Relaxed structures: LaPt2Zn2

In LaPt2Zn2, every La atom was replaced by Sc, Ce, Pr or Sm. Each began in the structure of LaPt2Zn2, and the atoms and the lattice relaxed within its symmetry.

LaPt2Zn2 (P4/mmm), relaxed in optB88-vdW+U (VASP):
{"group": "P4/mmm", "cell": {"a": 4.171, "c": 5.743}, "sites": [["La", "1a", 0, 0, 0], ["Pt", "2h", 0.5, 0.5, 0.2333], ["Zn", "2e", 0, 0.5, 0.5]]}

LaPt2Zn2 (P4/mmm), relaxed in optPBE-vdW (VASP):
{"group": "P4/mmm", "cell": {"a": 4.19, "c": 5.767}, "sites": [["La", "1a", 0, 0, 0], ["Pt", "2h", 0.5, 0.5, 0.233], ["Zn", "2e", 0, 0.5, 0.5]]}

LaPt2Zn2 (P4/mmm), relaxed in HSE06 (our DFT code):
{"group": "P4/mmm", "cell": {"a": 4.162, "c": 5.697}, "sites": [["La", "1a", 0, 0, 0], ["Pt", "2h", 0.5, 0.5, 0.2354], ["Zn", "2e", 0, 0.5, 0.5]]}

ScPt2Zn2 (P4/mmm), unstable to distortion according to a learned potential, relaxed in optB88-vdW+U (VASP):
{"group": "P4/mmm", "cell": {"a": 3.654, "c": 6.411}, "sites": [["Pt", "2h", 0.5, 0.5, 0.2065], ["Sc", "1a", 0, 0, 0], ["Zn", "2e", 0, 0.5, 0.5]]}

ScPt2Zn2 (P4/mmm), unstable to distortion according to a learned potential, relaxed in optPBE-vdW (VASP):
{"group": "P4/mmm", "cell": {"a": 3.676, "c": 6.427}, "sites": [["Pt", "2h", 0.5, 0.5, 0.2065], ["Sc", "1a", 0, 0, 0], ["Zn", "2e", 0, 0.5, 0.5]]}

ScPt2Zn2 (P4/mmm), unstable to distortion according to a learned potential, relaxed in r2SCAN (our DFT code):
{"group": "P4/mmm", "cell": {"a": 3.691, "c": 6.168}, "sites": [["Pt", "2h", 0.5, 0.5, 0.2114], ["Sc", "1a", 0, 0, 0], ["Zn", "2e", 0, 0.5, 0.5]]}

ScPt2Zn2 (P4/mmm), unstable to distortion according to a learned potential, relaxed in HSE06 (our DFT code):
{"group": "P4/mmm", "cell": {"a": 3.726, "c": 6.14}, "sites": [["Pt", "2h", 0.5, 0.5, 0.2122], ["Sc", "1a", 0, 0, 0], ["Zn", "2e", 0, 0.5, 0.5]]}

SmPt2Zn2 (P4/mmm), spin-polarized, relaxed in optPBE-vdW (VASP):
{"group": "P4/mmm", "cell": {"a": 4.159, "c": 5.743}, "sites": [["Pt", "2h", 0.5, 0.5, 0.2304], ["Sm", "1a", 0, 0, 0], ["Zn", "2e", 0, 0.5, 0.5]]}

SmPt2Zn2 (P4/mmm), spin-polarized, relaxed in r2SCAN (our DFT code):
{"group": "P4/mmm", "cell": {"a": 4.117, "c": 5.655}, "sites": [["Pt", "2h", 0.5, 0.5, 0.2334], ["Sm", "1a", 0, 0, 0], ["Zn", "2e", 0, 0.5, 0.5]]}

SmPt2Zn2 (P4/mmm), spin-polarized, relaxed in HSE06 (our DFT code):
{"group": "P4/mmm", "cell": {"a": 4.09, "c": 5.703}, "sites": [["Pt", "2h", 0.5, 0.5, 0.2321], ["Sm", "1a", 0, 0, 0], ["Zn", "2e", 0, 0.5, 0.5]]}

ScPt2Zn2 (P4/mmm), held on the lattice of LaPt2Zn2, relaxed in PBEsol (our DFT code):
{"group": "P4/mmm", "cell": {"a": 4.122, "c": 5.628}, "sites": [["Pt", "2h", 0.5, 0.5, 0.2292], ["Sc", "1a", 0, 0, 0], ["Zn", "2e", 0, 0.5, 0.5]]}

ScPt2Zn2 (P4/mmm), held on the lattice of LaPt2Zn2, relaxed in optB88-vdW+U (VASP):
{"group": "P4/mmm", "cell": {"a": 4.17, "c": 5.744}, "sites": [["Pt", "2h", 0.5, 0.5, 0.2273], ["Sc", "1a", 0, 0, 0], ["Zn", "2e", 0, 0.5, 0.5]]}

ScPt2Zn2 (P4/mmm), held on the lattice of LaPt2Zn2, relaxed in optPBE-vdW (VASP):
{"group": "P4/mmm", "cell": {"a": 4.19, "c": 5.768}, "sites": [["Pt", "2h", 0.5, 0.5, 0.227], ["Sc", "1a", 0, 0, 0], ["Zn", "2e", 0, 0.5, 0.5]]}

ScPt2Zn2 (P4/mmm), held on the lattice of LaPt2Zn2, relaxed in r2SCAN (our DFT code):
{"group": "P4/mmm", "cell": {"a": 4.158, "c": 5.665}, "sites": [["Pt", "2h", 0.5, 0.5, 0.2301], ["Sc", "1a", 0, 0, 0], ["Zn", "2e", 0, 0.5, 0.5]]}

ScPt2Zn2 (P4/mmm), held on the lattice of LaPt2Zn2, relaxed in HSE06 (our DFT code):
{"group": "P4/mmm", "cell": {"a": 4.163, "c": 5.696}, "sites": [["Pt", "2h", 0.5, 0.5, 0.2301], ["Sc", "1a", 0, 0, 0], ["Zn", "2e", 0, 0.5, 0.5]]}
